Relaxed structures: LaMnGe

One point defect at a time was put into LaMnGe: Mn vacancy; Ge vacancy; Mn-on-La antisite. The perfect cell has 24 atoms. Its lattice was held, and the atoms relaxed.

A neutral Mn vacancy in LaMnGe (P4/nmm), 24-atom cell, spin-polarized, relaxed in PBEsol:
{"group": "I-4m2", "cell": {"a": 8.124, "c": 14.845}, "sites": [["Ge", "8i", 0, 0.2463, 0.0727], ["Ge", "8i", 0, 0.2474, 0.6061], ["La", "8i", 0, 0.2392, 0.8439], ["La", "8i", 0, 0.2602, 0.3385], ["Mn", "2b", 0, 0, 0.5], ["Mn", "4f", 0, 0.5, 0.5096], ["Mn", "8g", 0.23, 0.23, 0.5]]}

A neutral Mn vacancy in LaMnGe (P4/nmm), 24-atom cell, spin-polarized, relaxed in r2SCAN (doubtful):
{"group": "I-4m2", "cell": {"a": 8.735, "c": 14.512}, "sites": [["Ge", "8i", 0, 0.2494, 0.1084], ["Ge", "8i", 0, 0.2577, 0.6019], ["La", "8i", 0, 0.2382, 0.3427], ["La", "8i", 0, 0.2516, 0.8309], ["Mn", "2a", 0, 0, 0], ["Mn", "4f", 0, 0.5, 0.0042], ["Mn", "8g", 0.246, 0.246, 0]]}

A neutral Ge vacancy in LaMnGe (P4/nmm), 24-atom cell, spin-polarized, relaxed in PBEsol:
{"group": "I4mm", "cell": {"a": 8.124, "c": 14.845}, "sites": [["Ge", "2a", 0, 0, 0.8998], ["Ge", "4b", 0, 0.5, 0.4113], ["Ge", "8c", 0.2471, 0.2471, 0.5924], ["La", "2a", 0, 0, 0.1553], ["La", "2a", 0, 0, 0.6699], ["La", "4b", 0, 0.5, 0.1612], ["La", "8c", 0.2441, 0.2441, 0.3433], ["Mn", "8d", 0, 0.2356, 0.4949], ["Mn", "8d", 0, 0.2431, 0.0005]]}

A neutral Ge vacancy in LaMnGe (P4/nmm), 24-atom cell, spin-polarized, relaxed in r2SCAN (doubtful):
{"group": "I4mm", "cell": {"a": 8.735, "c": 14.512}, "sites": [["Ge", "2a", 0, 0, 0.8974], ["Ge", "4b", 0, 0.5, 0.3982], ["Ge", "8c", 0.2488, 0.2488, 0.6027], ["La", "2a", 0, 0, 0.1648], ["La", "2a", 0, 0, 0.6669], ["La", "4b", 0, 0.5, 0.1648], ["La", "8c", 0.2459, 0.2459, 0.8333], ["Mn", "8d", 0, 0.2387, 0.4978], ["Mn", "8d", 0, 0.2484, 0.0009]]}

A neutral Mn-on-La antisite in LaMnGe (P4/nmm), 24-atom cell, spin-polarized, relaxed in PBEsol:
{"group": "I4mm", "cell": {"a": 8.124, "c": 14.845}, "sites": [["Ge", "2a", 0, 0, 0.4252], ["Ge", "2a", 0, 0, 0.8887], ["Ge", "4b", 0, 0.5, 0.409], ["Ge", "8c", 0.2376, 0.2376, 0.1002], ["La", "2a", 0, 0, 0.6561], ["La", "4b", 0, 0.5, 0.164], ["La", "8c", 0.2416, 0.2416, 0.3361], ["Mn", "2a", 0, 0, 0.1182], ["Mn", "8d", 0, 0.2357, 0.9963], ["Mn", "8d", 0, 0.2593, 0.5088]]}

A neutral Mn-on-La antisite in LaMnGe (P4/nmm), 24-atom cell, spin-polarized, relaxed in r2SCAN (doubtful):
{"group": "I4mm", "cell": {"a": 8.735, "c": 14.512}, "sites": [["Ge", "2a", 0, 0, 0.404], ["Ge", "2a", 0, 0, 0.8824], ["Ge", "4b", 0, 0.5, 0.3971], ["Ge", "8c", 0.2476, 0.2476, 0.1052], ["La", "2a", 0, 0, 0.6622], ["La", "4b", 0, 0.5, 0.1658], ["La", "8c", 0.247, 0.247, 0.3329], ["Mn", "2a", 0, 0, 0.1545], ["Mn", "8d", 0, 0.2353, 0.0029], ["Mn", "8d", 0, 0.256, 0.5018]]}
